Relaxed structures: CuInSe2

Biaxial strain was applied to CuInSe2 in the (110) plane. Positive strain is tensile. The atoms and the rest of the lattice relaxed, so that the only stress is the imposed one.

CuInSe2 (I-42d), -0.5% biaxial strain in the (110) plane, relaxed in PBE (VASP):
{"group": "Fdd2", "cell": {"a": 8.263, "b": 8.34, "c": 11.76}, "sites": [["Cu", "8a", 0, 0, 0.2504], ["In", "8a", 0, 0, 0.7505], ["Se", "16b", 0.0156, 0.2344, 0.3745]]}

CuInSe2 (I-42d), +0.5% biaxial strain in the (110) plane, relaxed in PBE (VASP):
{"group": "Fdd2", "cell": {"a": 8.27, "b": 8.346, "c": 11.878}, "sites": [["Cu", "8a", 0, 0, 0.0004], ["In", "8a", 0, 0, 0.5005], ["Se", "16b", 0.0155, 0.2345, 0.1246]]}

CuInSe2 (I-42d), +1% biaxial strain in the (110) plane, relaxed in PBE (VASP):
{"group": "Fdd2", "cell": {"a": 8.237, "b": 8.388, "c": 11.937}, "sites": [["Cu", "8a", 0, 0, 0.0007], ["In", "8a", 0, 0, 0.5009], ["Se", "16b", 0.0155, 0.2346, 0.1242]]}

CuInSe2 (I-42d), +1% biaxial strain in the (110) plane, other dimensions held, relaxed in PBE (VASP):
{"group": "Fdd2", "cell": {"a": 8.305, "b": 8.388, "c": 11.937}, "sites": [["Cu", "8a", 0, 0, 0.0004], ["In", "8a", 0, 0, 0.5005], ["Se", "16b", 0.0153, 0.2348, 0.1246]]}
